Relaxed structures: PbHg6S7

In PbHg6S7, every S atom was replaced by Se or Te. Each began in the structure of PbHg6S7, and the atoms and the lattice relaxed within its symmetry.

PbHg6S7 (R3m), unstable to distortion according to a learned potential, relaxed in r2SCAN+D3(BJ) (VASP):
{"group": "R3m", "cell": {"a": 4.198, "c": 74.064}, "sites": [["Hg", "3a", 0, 0, 0.2865], ["Hg", "3a", 0, 0, 0.4234], ["Hg", "3a", 0, 0, 0.5741], ["Hg", "3a", 0, 0, 0.7112], ["Hg", "3a", 0, 0, 0.8619], ["Hg", "3a", 0, 0, 0.9988], ["Pb", "3a", 0, 0, 0.1435], ["S", "3a", 0, 0, 0.0339], ["S", "3a", 0, 0, 0.1841], ["S", "3a", 0, 0, 0.3216], ["S", "3a", 0, 0, 0.4586], ["S", "3a", 0, 0, 0.6092], ["S", "3a", 0, 0, 0.7463], ["S", "3a", 0, 0, 0.8969]]}

PbHg6S7 (R3m), unstable to distortion according to a learned potential, relaxed in PBE+D3 (SIESTA):
{"group": "R3m", "cell": {"a": 4.235, "c": 74.383}, "sites": [["Hg", "3a", 0, 0, 0.2865], ["Hg", "3a", 0, 0, 0.4236], ["Hg", "3a", 0, 0, 0.5741], ["Hg", "3a", 0, 0, 0.7113], ["Hg", "3a", 0, 0, 0.862], ["Hg", "3a", 0, 0, 0.9989], ["Pb", "3a", 0, 0, 0.1437], ["S", "3a", 0, 0, 0.0339], ["S", "3a", 0, 0, 0.1838], ["S", "3a", 0, 0, 0.3215], ["S", "3a", 0, 0, 0.4587], ["S", "3a", 0, 0, 0.6091], ["S", "3a", 0, 0, 0.7463], ["S", "3a", 0, 0, 0.8968]]}

PbHg6Se7 (R3m), unstable to distortion according to a learned potential, relaxed in PBE+D3 (SIESTA):
{"group": "R3m", "cell": {"a": 4.429, "c": 78.0}, "sites": [["Hg", "3a", 0, 0, 0.001], ["Hg", "3a", 0, 0, 0.1381], ["Hg", "3a", 0, 0, 0.2886], ["Hg", "3a", 0, 0, 0.4258], ["Hg", "3a", 0, 0, 0.5763], ["Hg", "3a", 0, 0, 0.7134], ["Pb", "3a", 0, 0, 0.8563], ["Se", "3a", 0, 0, 0.1034], ["Se", "3a", 0, 0, 0.2537], ["Se", "3a", 0, 0, 0.391], ["Se", "3a", 0, 0, 0.5412], ["Se", "3a", 0, 0, 0.6786], ["Se", "3a", 0, 0, 0.8164], ["Se", "3a", 0, 0, 0.9662]]}

PbHg6Te7 (R3m), unstable to distortion according to a learned potential, relaxed in r2SCAN+D3(BJ) (VASP):
{"group": "R3m", "cell": {"a": 4.633, "c": 82.434}, "sites": [["Hg", "3a", 0, 0, 0.001], ["Hg", "3a", 0, 0, 0.1378], ["Hg", "3a", 0, 0, 0.2886], ["Hg", "3a", 0, 0, 0.4256], ["Hg", "3a", 0, 0, 0.5765], ["Hg", "3a", 0, 0, 0.7133], ["Pb", "3a", 0, 0, 0.8564], ["Te", "3a", 0, 0, 0.1033], ["Te", "3a", 0, 0, 0.2539], ["Te", "3a", 0, 0, 0.391], ["Te", "3a", 0, 0, 0.5416], ["Te", "3a", 0, 0, 0.6787], ["Te", "3a", 0, 0, 0.8161], ["Te", "3a", 0, 0, 0.9663]]}

PbHg6Te7 (R3m), unstable to distortion according to a learned potential, relaxed in PBE+D3 (SIESTA):
{"group": "R3m", "cell": {"a": 4.687, "c": 83.01}, "sites": [["Hg", "3a", 0, 0, 0.2867], ["Hg", "3a", 0, 0, 0.424], ["Hg", "3a", 0, 0, 0.5742], ["Hg", "3a", 0, 0, 0.7116], ["Hg", "3a", 0, 0, 0.8618], ["Hg", "3a", 0, 0, 0.9991], ["Pb", "3a", 0, 0, 0.1439], ["Te", "3a", 0, 0, 0.0338], ["Te", "3a", 0, 0, 0.1834], ["Te", "3a", 0, 0, 0.3213], ["Te", "3a", 0, 0, 0.4588], ["Te", "3a", 0, 0, 0.6088], ["Te", "3a", 0, 0, 0.7463], ["Te", "3a", 0, 0, 0.8964]]}

PbHg6Se7 (R3m), held on the lattice of PbHg6S7, relaxed in PBE (VASP):
{"group": "R3m", "cell": {"a": 4.265, "c": 75.178}, "sites": [["Hg", "3a", 0, 0, 0.0009], ["Hg", "3a", 0, 0, 0.1386], ["Hg", "3a", 0, 0, 0.2882], ["Hg", "3a", 0, 0, 0.4261], ["Hg", "3a", 0, 0, 0.5758], ["Hg", "3a", 0, 0, 0.7135], ["Pb", "3a", 0, 0, 0.8558], ["Se", "3a", 0, 0, 0.1038], ["Se", "3a", 0, 0, 0.2534], ["Se", "3a", 0, 0, 0.3913], ["Se", "3a", 0, 0, 0.5409], ["Se", "3a", 0, 0, 0.6787], ["Se", "3a", 0, 0, 0.8168], ["Se", "3a", 0, 0, 0.966]]}

PbHg6Se7 (R3m), held on the lattice of PbHg6S7, relaxed in PBE+D3 (SIESTA):
{"group": "R3m", "cell": {"a": 4.236, "c": 74.38}, "sites": [["Hg", "3a", 0, 0, 0.2865], ["Hg", "3a", 0, 0, 0.424], ["Hg", "3a", 0, 0, 0.574], ["Hg", "3a", 0, 0, 0.7115], ["Hg", "3a", 0, 0, 0.8616], ["Hg", "3a", 0, 0, 0.999], ["Pb", "3a", 0, 0, 0.1444], ["Se", "3a", 0, 0, 0.0339], ["Se", "3a", 0, 0, 0.1832], ["Se", "3a", 0, 0, 0.3214], ["Se", "3a", 0, 0, 0.4589], ["Se", "3a", 0, 0, 0.6089], ["Se", "3a", 0, 0, 0.7464], ["Se", "3a", 0, 0, 0.8964]]}
